SrPdP (P63/mmc)

The starting structure is a calculated one from the Materials Cloud three-dimensional crystals database, as copied in the data set Massive Atomic Diversity.

Method
The geometry is from r2SCAN (our DFT code, 500 eV cutoff) under symmetry constraints. Single-point runs followed with the hybrid HSE06 (our DFT code). Values from PBEsol (our DFT code) and the machine-learned potential PET-MAD-S 1.6 follow a separate relaxation.

Computing times, on virtual CPUs of a shared AMD EPYC server
Method | k-points | One run
r2SCAN (our DFT code) | 11×11×5 | 46 s on 1 CPU
r2SCAN (VASP) | 11×11×5 | not given
PBEsol (our DFT code) | 11×11×5 | 27 s on 1 CPU
r2SCAN+SOC (our DFT code) | 11×11×5 | 81 s on 1 CPU
TM (VASP) | 11×11×5 | not given
HSE06 (our DFT code) | 10×10×5 | 32 s on 8 CPUs
HSE03 (our DFT code) | 10×10×5 | 33 s on 8 CPUs
PET-MAD-S 1.6 | n/a | under 1 s on 1 CPU
One run is the wall time to compute the 6-atom cell from scratch, at fixed geometry with those k-points, plus any analysis of its bands, orbitals and charges, which differs between methods.

The formation energy's elemental references include orthorhombic P. HSE06 tends to make a metal's bands too wide and its moments too large, so a GGA is often nearer to measurement. The density of states is a broadened average over interpolated bands, and can be 20% or more from the value at the Fermi level itself.

Structure
Hexagonal, P63/mmc (No. 194), with a = 4.134 Å, c = 8.936 Å
P 2d (2/3, 1/3, 1/4)
Sr 2a (0, 0, 0)
Pd 2c (1/3, 2/3, 1/4)

Stability
At 0 K, PBEsol finds no imaginary vibration at the zone centre.

Properties
Formation energy (eV/atom): r2SCAN gives −1.127, PBEsol gives −1.037, PET-MAD-S 1.6 gives −1.125
Volume per atom (Å³): r2SCAN gives 22.04, PBEsol gives 21.43, PET-MAD-S 1.6 gives 21.95
Bulk modulus (GPa): PBEsol gives 83, PET-MAD-S 1.6 gives 76
Density of states at E_F (states/eV per atom): r2SCAN gives 0.54, HSE06 gives 0.26, PBEsol gives 0.60
Shear modulus (GPa): PBEsol gives 35, PET-MAD-S 1.6 gives 34
Debye temperature from elasticity (K): PBEsol gives 293, PET-MAD-S 1.6 gives 289
Highest phonon at Γ (cm⁻¹): PBEsol gives 317, PET-MAD-S 1.6 gives 283

It has no band gap in r2SCAN, and the states at the Fermi level are mainly P p and Pd d. It has none in HSE06 or HSE03 either.